Relaxed structures: RuPt4NiGe4

In RuPt4NiGe4, every Ge atom was replaced by Al or Si. Each began in the structure of RuPt4NiGe4, and the atoms and the lattice relaxed within its symmetry.

RuPt4NiGe4 (Amm2), relaxed in PBEsol (our DFT code):
{"group": "Amm2", "cell": {"a": 7.406, "b": 3.354, "c": 12.245}, "sites": [["Ge", "2a", 0, 0, 0.2354], ["Ge", "2b", 0.5, 0, 0.7649], ["Ge", "4c", 0.2456, 0, 0.5], ["Ni", "2a", 0, 0, 0.0339], ["Pt", "4c", 0.1847, 0, 0.8442], ["Pt", "4c", 0.3084, 0, 0.1561], ["Ru", "2b", 0.5, 0, 0.9653]]}

RuPt4NiGe4 (Amm2), relaxed in BEEF-vdW (VASP):
{"group": "Amm2", "cell": {"a": 7.54, "b": 3.396, "c": 12.537}, "sites": [["Ge", "2a", 0, 0, 0.2353], ["Ge", "2b", 0.5, 0, 0.7655], ["Ge", "4c", 0.2466, 0, 0.5], ["Ni", "2a", 0, 0, 0.0341], ["Pt", "4c", 0.1847, 0, 0.8443], ["Pt", "4c", 0.3086, 0, 0.1558], ["Ru", "2b", 0.5, 0, 0.9649]]}

RuPt4NiGe4 (Amm2), relaxed in HSE12s (our DFT code):
{"group": "Amm2", "cell": {"a": 7.419, "b": 3.271, "c": 12.445}, "sites": [["Ge", "2a", 0, 0, 0.2331], ["Ge", "2b", 0.5, 0, 0.768], ["Ge", "4c", 0.2437, 0, 0.4996], ["Ni", "2a", 0, 0, 0.0337], ["Pt", "4c", 0.1862, 0, 0.8431], ["Pt", "4c", 0.3093, 0, 0.1561], ["Ru", "2b", 0.5, 0, 0.9676]]}

RuPt4NiGe4 (Amm2), relaxed in HSE06 (our DFT code):
{"group": "Amm2", "cell": {"a": 7.433, "b": 3.304, "c": 12.392}, "sites": [["Ge", "2a", 0, 0, 0.2339], ["Ge", "2b", 0.5, 0, 0.767], ["Ge", "4c", 0.2447, 0, 0.4996], ["Ni", "2a", 0, 0, 0.0339], ["Pt", "4c", 0.1856, 0, 0.8435], ["Pt", "4c", 0.309, 0, 0.1561], ["Ru", "2b", 0.5, 0, 0.9667]]}

RuPt4NiAl4 (Amm2), spin-polarized, unstable to distortion according to a learned potential, relaxed in PBEsol (our DFT code):
{"group": "Amm2", "cell": {"a": 7.711, "b": 2.884, "c": 13.006}, "sites": [["Al", "2a", 0, 0, 0.224], ["Al", "2b", 0.5, 0, 0.7767], ["Al", "4c", 0.24, 0, 0.4978], ["Ni", "2a", 0, 0, 0.04], ["Pt", "4c", 0.189, 0, 0.8417], ["Pt", "4c", 0.3088, 0, 0.1549], ["Ru", "2b", 0.5, 0, 0.9707]]}

RuPt4NiAl4 (Amm2), spin-polarized, unstable to distortion according to a learned potential, relaxed in BEEF-vdW (VASP):
{"group": "Amm2", "cell": {"a": 7.809, "b": 2.938, "c": 13.207}, "sites": [["Al", "2a", 0, 0, 0.2252], ["Al", "2b", 0.5, 0, 0.7757], ["Al", "4c", 0.2416, 0, 0.498], ["Ni", "2a", 0, 0, 0.0407], ["Pt", "4c", 0.1893, 0, 0.8422], ["Pt", "4c", 0.3075, 0, 0.1548], ["Ru", "2b", 0.5, 0, 0.9684]]}

RuPt4NiAl4 (Amm2), spin-polarized, unstable to distortion according to a learned potential, relaxed in HSE12s (our DFT code) (doubtful):
{"group": "Amm2", "cell": {"a": 7.724, "b": 2.915, "c": 13.002}, "sites": [["Al", "2a", 0, 0, 0.2276], ["Al", "2b", 0.5, 0, 0.7725], ["Al", "4c", 0.2373, 0, 0.4975], ["Ni", "2a", 0, 0, 0.041], ["Pt", "4c", 0.1933, 0, 0.8415], ["Pt", "4c", 0.3065, 0, 0.154], ["Ru", "2b", 0.5, 0, 0.9728]]}

RuPt4NiAl4 (Amm2), spin-polarized, unstable to distortion according to a learned potential, relaxed in HSE06 (our DFT code):
{"group": "Amm2", "cell": {"a": 7.709, "b": 2.881, "c": 13.085}, "sites": [["Al", "2a", 0, 0, 0.2253], ["Al", "2b", 0.5, 0, 0.776], ["Al", "4c", 0.2382, 0, 0.497], ["Ni", "2a", 0, 0, 0.0432], ["Pt", "4c", 0.191, 0, 0.8413], ["Pt", "4c", 0.3087, 0, 0.1537], ["Ru", "2b", 0.5, 0, 0.9713]]}

RuPt4NiSi4 (Amm2), relaxed in PBEsol (our DFT code):
{"group": "Amm2", "cell": {"a": 7.344, "b": 3.16, "c": 12.148}, "sites": [["Ni", "2a", 0, 0, 0.0373], ["Pt", "4c", 0.1864, 0, 0.8431], ["Pt", "4c", 0.3056, 0, 0.1562], ["Ru", "2b", 0.5, 0, 0.9624], ["Si", "2a", 0, 0, 0.2343], ["Si", "2b", 0.5, 0, 0.7667], ["Si", "4c", 0.2447, 0, 0.5003]]}

RuPt4NiSi4 (Amm2), relaxed in BEEF-vdW (VASP):
{"group": "Amm2", "cell": {"a": 7.469, "b": 3.16, "c": 12.407}, "sites": [["Ni", "2a", 0, 0, 0.0379], ["Pt", "4c", 0.1862, 0, 0.8433], ["Pt", "4c", 0.305, 0, 0.1562], ["Ru", "2b", 0.5, 0, 0.9608], ["Si", "2a", 0, 0, 0.2338], ["Si", "2b", 0.5, 0, 0.7672], ["Si", "4c", 0.2463, 0, 0.5007]]}

RuPt4NiSi4 (Amm2), relaxed in HSE12s (our DFT code):
{"group": "Amm2", "cell": {"a": 7.319, "b": 3.118, "c": 12.251}, "sites": [["Ni", "2a", 0, 0, 0.0371], ["Pt", "4c", 0.1877, 0, 0.8422], ["Pt", "4c", 0.3068, 0, 0.1559], ["Ru", "2b", 0.5, 0, 0.9649], ["Si", "2a", 0, 0, 0.2331], ["Si", "2b", 0.5, 0, 0.7693], ["Si", "4c", 0.2444, 0, 0.4997]]}

RuPt4NiSi4 (Amm2), relaxed in HSE06 (our DFT code):
{"group": "Amm2", "cell": {"a": 7.341, "b": 3.132, "c": 12.247}, "sites": [["Ni", "2a", 0, 0, 0.0378], ["Pt", "4c", 0.1874, 0, 0.8423], ["Pt", "4c", 0.3069, 0, 0.1558], ["Ru", "2b", 0.5, 0, 0.9643], ["Si", "2a", 0, 0, 0.2336], ["Si", "2b", 0.5, 0, 0.7689], ["Si", "4c", 0.2444, 0, 0.4996]]}

RuPt4NiSi4 (Amm2), held on the lattice of RuPt4NiGe4, relaxed in r2SCAN (our DFT code):
{"group": "Amm2", "cell": {"a": 7.41, "b": 3.39, "c": 12.289}, "sites": [["Ni", "2a", 0, 0, 0.0341], ["Pt", "4c", 0.1857, 0, 0.8435], ["Pt", "4c", 0.3037, 0, 0.1557], ["Ru", "2b", 0.5, 0, 0.9619], ["Si", "2a", 0, 0, 0.241], ["Si", "2b", 0.5, 0, 0.7627], ["Si", "4c", 0.2532, 0, 0.5009]]}

RuPt4NiSi4 (Amm2), held on the lattice of RuPt4NiGe4, relaxed in PBEsol (our DFT code):
{"group": "Amm2", "cell": {"a": 7.406, "b": 3.354, "c": 12.244}, "sites": [["Ni", "2a", 0, 0, 0.0354], ["Pt", "4c", 0.1858, 0, 0.8435], ["Pt", "4c", 0.3048, 0, 0.156], ["Ru", "2b", 0.5, 0, 0.9622], ["Si", "2a", 0, 0, 0.2394], ["Si", "2b", 0.5, 0, 0.7633], ["Si", "4c", 0.2516, 0, 0.5004]]}

RuPt4NiSi4 (Amm2), held on the lattice of RuPt4NiGe4, relaxed in BEEF-vdW (VASP):
{"group": "Amm2", "cell": {"a": 7.54, "b": 3.395, "c": 12.538}, "sites": [["Ni", "2a", 0, 0, 0.0355], ["Pt", "4c", 0.1856, 0, 0.8435], ["Pt", "4c", 0.3043, 0, 0.1556], ["Ru", "2b", 0.5, 0, 0.9607], ["Si", "2a", 0, 0, 0.2401], ["Si", "2b", 0.5, 0, 0.7634], ["Si", "4c", 0.254, 0, 0.501]]}

RuPt4NiSi4 (Amm2), held on the lattice of RuPt4NiGe4, relaxed in HSE12s (our DFT code):
{"group": "Amm2", "cell": {"a": 7.421, "b": 3.271, "c": 12.438}, "sites": [["Ni", "2a", 0, 0, 0.0342], ["Pt", "4c", 0.1876, 0, 0.8423], ["Pt", "4c", 0.3054, 0, 0.156], ["Ru", "2b", 0.5, 0, 0.9648], ["Si", "2a", 0, 0, 0.2377], ["Si", "2b", 0.5, 0, 0.7663], ["Si", "4c", 0.2498, 0, 0.5002]]}

RuPt4NiSi4 (Amm2), held on the lattice of RuPt4NiGe4, relaxed in HSE06 (our DFT code):
{"group": "Amm2", "cell": {"a": 7.435, "b": 3.302, "c": 12.393}, "sites": [["Ni", "2a", 0, 0, 0.0347], ["Pt", "4c", 0.1868, 0, 0.8427], ["Pt", "4c", 0.3052, 0, 0.1559], ["Ru", "2b", 0.5, 0, 0.9638], ["Si", "2a", 0, 0, 0.2383], ["Si", "2b", 0.5, 0, 0.7656], ["Si", "4c", 0.2512, 0, 0.5001]]}
